Relaxed structures: HfTiS4

In HfTiS4, one Ti atom in 4 was replaced by Sc, Nb or Sn. All runs used one cell of 24 atoms, in which the atoms and the lattice relaxed.

HfTiS4 (P-3m1), relaxed in r2SCAN+D3(BJ) (VASP):
{"group": "P-3m1", "cell": {"a": 3.523, "c": 11.534}, "sites": [["Hf", "1b", 0, 0, 0.5], ["S", "2d", "1/3", "2/3", 0.1176], ["S", "2d", "1/3", "2/3", 0.6279], ["Ti", "1a", 0, 0, 0]]}

HfTiS4 (P-3m1), relaxed in rev-vdW-DF2 (VASP):
{"group": "P-3m1", "cell": {"a": 3.513, "c": 11.451}, "sites": [["Hf", "1b", 0, 0, 0.5], ["S", "2d", "1/3", "2/3", 0.1199], ["S", "2d", "1/3", "2/3", 0.6308], ["Ti", "1a", 0, 0, 0]]}

Sc substituting for Ti in HfTiS4 (P-3m1), 1 in 4, relaxed in r2SCAN+D3(BJ) (VASP):
{"group": "P-3m1", "cell": {"a": 7.115, "c": 11.377}, "sites": [["Hf", "1b", 0, 0, 0.5], ["Hf", "3f", 0, 0.5, 0.5], ["S", "2d", "1/3", "2/3", 0.1193], ["S", "2d", "1/3", "2/3", 0.628], ["S", "6i", 0.1667, 0.3333, 0.3717], ["S", "6i", 0.1742, 0.3483, 0.8801], ["Sc", "1a", 0, 0, 0], ["Ti", "3e", 0, 0.5, 0]]}

Sc substituting for Ti in HfTiS4 (P-3m1), 1 in 4, relaxed in rev-vdW-DF2 (VASP):
{"group": "P-3m1", "cell": {"a": 7.094, "c": 11.329}, "sites": [["Hf", "1b", 0, 0, 0.5], ["Hf", "3f", 0, 0.5, 0.5], ["S", "2d", "1/3", "2/3", 0.121], ["S", "2d", "1/3", "2/3", 0.6306], ["S", "6i", 0.1667, 0.3334, 0.3691], ["S", "6i", 0.174, 0.3479, 0.8783], ["Sc", "1a", 0, 0, 0], ["Ti", "3e", 0, 0.5, 0]]}

Nb substituting for Ti in HfTiS4 (P-3m1), 1 in 4, spin-polarized, relaxed in r2SCAN+D3(BJ) (VASP):
{"group": "P-3m1", "cell": {"a": 7.033, "c": 11.587}, "sites": [["Hf", "1b", 0, 0, 0.5], ["Hf", "3f", 0, 0.5, 0.5], ["Nb", "1a", 0, 0, 0], ["S", "2d", "1/3", "2/3", 0.1177], ["S", "2d", "1/3", "2/3", 0.6275], ["S", "6i", 0.1667, 0.3333, 0.3724], ["S", "6i", 0.1682, 0.3363, 0.8794], ["Ti", "3e", 0, 0.5, 0]]}

Nb substituting for Ti in HfTiS4 (P-3m1), 1 in 4, spin-polarized, relaxed in rev-vdW-DF2 (VASP):
{"group": "P-3m1", "cell": {"a": 7.007, "c": 11.522}, "sites": [["Hf", "1b", 0, 0, 0.5], ["Hf", "3f", 0, 0.5, 0.5], ["Nb", "1a", 0, 0, 0], ["S", "2d", "1/3", "2/3", 0.12], ["S", "2d", "1/3", "2/3", 0.6303], ["S", "6i", 0.1667, 0.3334, 0.3695], ["S", "6i", 0.168, 0.336, 0.8771], ["Ti", "3e", 0, 0.5, 0]]}

Sn substituting for Ti in HfTiS4 (P-3m1), 1 in 4, relaxed in r2SCAN+D3(BJ) (VASP):
{"group": "P-3m1", "cell": {"a": 7.128, "c": 11.537}, "sites": [["Hf", "1b", 0, 0, 0.5], ["Hf", "3f", 0, 0.5, 0.5], ["S", "2d", "1/3", "2/3", 0.117], ["S", "2d", "1/3", "2/3", 0.6262], ["S", "6i", 0.1667, 0.3334, 0.3736], ["S", "6i", 0.1734, 0.3467, 0.8797], ["Sn", "1a", 0, 0, 0], ["Ti", "3e", 0, 0.5, 0]]}

Sn substituting for Ti in HfTiS4 (P-3m1), 1 in 4, relaxed in rev-vdW-DF2 (VASP):
{"group": "P-3m1", "cell": {"a": 7.123, "c": 11.458}, "sites": [["Hf", "1b", 0, 0, 0.5], ["Hf", "3f", 0, 0.5, 0.5], ["S", "2d", "1/3", "2/3", 0.1191], ["S", "2d", "1/3", "2/3", 0.6287], ["S", "6i", 0.1667, 0.3335, 0.3711], ["S", "6i", 0.1748, 0.3497, 0.8772], ["Sn", "1a", 0, 0, 0], ["Ti", "3e", 0, 0.5, 0]]}
